Crystal record: Zr2Ti3Al (R-3m)

Zr2Ti3Al was derived from Zr2V3Al (R-3m) by replacing V by Ti.

How was it computed?
Structure relaxed by r2SCAN in our DFT code. Relaxed separately: PBEsol (our DFT code).

Computing times, on virtual CPUs of a shared AMD EPYC server
Method | k-points | One run
r2SCAN (our DFT code) | 10×10×10 | 74 s on 1 CPU
PBEsol (our DFT code) | 10×10×10 | 49 s on 1 CPU
r2SCAN+SOC (our DFT code) | 10×10×10 | 2 min on 2 CPUs
HSE06 (our DFT code) | 8×8×8 | 77 s on 6 CPUs
RPA@r2SCAN (VASP) | n/a | not given
PBEsol+DMFT (w2dynamics) | 8×8×8 | not given
One run is the wall time to compute the 6-atom cell from scratch, at fixed geometry with those k-points, plus any analysis of its bands, orbitals and charges, which differs between methods. The RPA's time for a cell covers about twenty starts of its program, on the primitive cell and several k-meshes, which count as one run. DMFT's k-points and times are for primitive cells, which can have fewer atoms, and one run covers its bands and all the iterations of its loop.

A machine-learned potential finds that this structure, once disturbed, distorts and gains at least 113 meV per atom. The plasma energy is the unscreened one, from the bands' slopes on the Fermi surface, which was sampled on a fine grid of its own, and not on the k-mesh. It is not the plasmon's energy, which is shifted by transitions between bands. Among metals that have been measured, Drude fits to optical data mostly come within 10% of such values for simple and noble metals. They are up to about 40% lower for transition metals and their compounds, and lower still for strongly correlated ones. The mean over directions is a root mean square. The product ρλ of resistivity and mean free path follows from the Fermi surface alone, which was sampled on a fine grid of its own, and not on the k-mesh. It assumes one mean free path λ for all electrons, and gives neither ρ nor λ by itself. The smaller it is, the less resistivity a thin film's or wire's surfaces add. As a guide to real films it is rough: among metals that have been measured, fits to resistivity against thickness match it for some, and are larger for most, at times tenfold. The mean over directions is a harmonic one.

Where are the atoms?
The crystal is trigonal (R-3m). Its primitive cell in JSON:
{"lattice_angstrom": [[2.6776, 1.5459, 4.6197], [-2.6776, 1.5459, 4.6197], [0.0, -3.0918, 4.6197]], "species": ["Al", "Ti", "Ti", "Ti", "Zr", "Zr"], "fractional": [[0.0, 0.0, 0.0], [0.0, 0.0, 0.5], [0.5, 0.0, 0.0], [0.0, 0.5, 0.0], [0.371, 0.371, 0.371], [0.629, 0.629, 0.629]]}

What does the calculation predict?
Property | Method and value
Formation energy (eV/atom) | r2SCAN gives −0.091, PBEsol gives −0.099
Volume per atom (Å³) | r2SCAN gives 19.12, PBEsol gives 18.43
Drude plasma energy (mean over directions), in eV | r2SCAN gives 2.86, PBEsol gives 3.03
Resistivity times mean free path, ρλ (mean over directions), in 10⁻¹⁶ Ω m² | r2SCAN gives 13.20, PBEsol gives 11.99

It has no band gap in r2SCAN, and the states at the Fermi level are mainly Ti d and Zr d. It has none in HSE06 either. Dynamical mean-field theory (PBEsol+DMFT in w2dynamics; U = 3.7 eV and J = 0.57 eV on Ti d) describes the paramagnet at 600 K. Such results depend on U and J. The paramagnet is a Fermi liquid. It has a mass enhancement of 1.2 and no large unscreened d moment.

What is known of its stability?
At 0 K, PBEsol finds it unstable, with imaginary vibration at the zone centre (down to 127i cm⁻¹). The RPA's numerical error is about 5 meV per atom in a crystal with a clear gap and 15 in one without, or at times three times that, so it doesn't resolve smaller differences. In RPA@r2SCAN (VASP), at the r2SCAN geometry, this crystal's formation energy from the elements is −0.078 eV/atom.